Relaxed structures: Sn2BiSbTe5

In Sn2BiSbTe5, every Te atom was replaced by S or Se. Each began in the structure of Sn2BiSbTe5, and the atoms and the lattice relaxed within its symmetry.

Sn2BiSbTe5 (R3m), relaxed in rVV10 (our DFT code):
{"group": "R3m", "cell": {"a": 4.454, "c": 55.595}, "sites": [["Bi", "3a", 0, 0, 0.0973], ["Sb", "3a", 0, 0, 0.691], ["Sn", "3a", 0, 0, 0.5055], ["Sn", "3a", 0, 0, 0.9116], ["Te", "3a", 0, 0, 0.2014], ["Te", "3a", 0, 0, 0.3948], ["Te", "3a", 0, 0, 0.6071], ["Te", "3a", 0, 0, 0.7967], ["Te", "3a", 0, 0, 0.9947]]}

Sn2BiSbTe5 (R3m), relaxed in vdW-DF-cx (VASP):
{"group": "R3m", "cell": {"a": 4.35, "c": 54.062}, "sites": [["Bi", "3a", 0, 0, 0.0978], ["Sb", "3a", 0, 0, 0.691], ["Sn", "3a", 0, 0, 0.5052], ["Sn", "3a", 0, 0, 0.9103], ["Te", "3a", 0, 0, 0.2022], ["Te", "3a", 0, 0, 0.3947], ["Te", "3a", 0, 0, 0.6067], ["Te", "3a", 0, 0, 0.7983], ["Te", "3a", 0, 0, 0.9938]]}

Sn2BiSbTe5 (R3m), relaxed in BEEF-vdW (VASP):
{"group": "R3m", "cell": {"a": 4.453, "c": 57.384}, "sites": [["Bi", "3a", 0, 0, 0.0967], ["Sb", "3a", 0, 0, 0.6926], ["Sn", "3a", 0, 0, 0.5051], ["Sn", "3a", 0, 0, 0.9123], ["Te", "3a", 0, 0, 0.1998], ["Te", "3a", 0, 0, 0.3949], ["Te", "3a", 0, 0, 0.6066], ["Te", "3a", 0, 0, 0.7946], ["Te", "3a", 0, 0, 0.9974]]}

Sn2BiSbTe5 (R3m), relaxed in LDA (CP2K):
{"group": "R3m", "cell": {"a": 4.324, "c": 53.617}, "sites": [["Bi", "3a", 0, 0, 0.9018], ["Sb", "3a", 0, 0, 0.3086], ["Sn", "3a", 0, 0, 0.0899], ["Sn", "3a", 0, 0, 0.4948], ["Te", "3a", 0, 0, 0.0058], ["Te", "3a", 0, 0, 0.2016], ["Te", "3a", 0, 0, 0.3942], ["Te", "3a", 0, 0, 0.605], ["Te", "3a", 0, 0, 0.7983]]}

Sn2BiSbS5 (R3m), relaxed in vdW-DF-cx (VASP):
{"group": "R3m", "cell": {"a": 3.958, "c": 49.395}, "sites": [["Bi", "3a", 0, 0, 0.9034], ["S", "3a", 0, 0, 0.0042], ["S", "3a", 0, 0, 0.2046], ["S", "3a", 0, 0, 0.3925], ["S", "3a", 0, 0, 0.6061], ["S", "3a", 0, 0, 0.7984], ["Sb", "3a", 0, 0, 0.31], ["Sn", "3a", 0, 0, 0.0867], ["Sn", "3a", 0, 0, 0.4939]]}

Sn2BiSbSe5 (R3m), relaxed in rVV10 (our DFT code):
{"group": "R3m", "cell": {"a": 4.197, "c": 52.552}, "sites": [["Bi", "3a", 0, 0, 0.0964], ["Sb", "3a", 0, 0, 0.69], ["Se", "3a", 0, 0, 0.2012], ["Se", "3a", 0, 0, 0.3941], ["Se", "3a", 0, 0, 0.6083], ["Se", "3a", 0, 0, 0.7949], ["Se", "3a", 0, 0, 0.9951], ["Sn", "3a", 0, 0, 0.5061], ["Sn", "3a", 0, 0, 0.9139]]}

Sn2BiSbSe5 (R3m), relaxed in vdW-DF-cx (VASP):
{"group": "R3m", "cell": {"a": 4.097, "c": 51.261}, "sites": [["Bi", "3a", 0, 0, 0.0971], ["Sb", "3a", 0, 0, 0.6903], ["Se", "3a", 0, 0, 0.202], ["Se", "3a", 0, 0, 0.3942], ["Se", "3a", 0, 0, 0.6074], ["Se", "3a", 0, 0, 0.7967], ["Se", "3a", 0, 0, 0.9945], ["Sn", "3a", 0, 0, 0.5057], ["Sn", "3a", 0, 0, 0.9121]]}

Sn2BiSbSe5 (R3m), relaxed in BEEF-vdW (VASP):
{"group": "R3m", "cell": {"a": 4.187, "c": 55.109}, "sites": [["Bi", "3a", 0, 0, 0.0955], ["Sb", "3a", 0, 0, 0.6924], ["Se", "3a", 0, 0, 0.1991], ["Se", "3a", 0, 0, 0.3945], ["Se", "3a", 0, 0, 0.6075], ["Se", "3a", 0, 0, 0.792], ["Se", "3a", 0, 0, 0.999], ["Sn", "3a", 0, 0, 0.5056], ["Sn", "3a", 0, 0, 0.9145]]}

Sn2BiSbSe5 (R3m), relaxed in LDA (CP2K):
{"group": "R3m", "cell": {"a": 4.06, "c": 50.571}, "sites": [["Bi", "3a", 0, 0, 0.0974], ["Sb", "3a", 0, 0, 0.6904], ["Se", "3a", 0, 0, 0.2018], ["Se", "3a", 0, 0, 0.3942], ["Se", "3a", 0, 0, 0.607], ["Se", "3a", 0, 0, 0.7973], ["Se", "3a", 0, 0, 0.9943], ["Sn", "3a", 0, 0, 0.5058], ["Sn", "3a", 0, 0, 0.912]]}
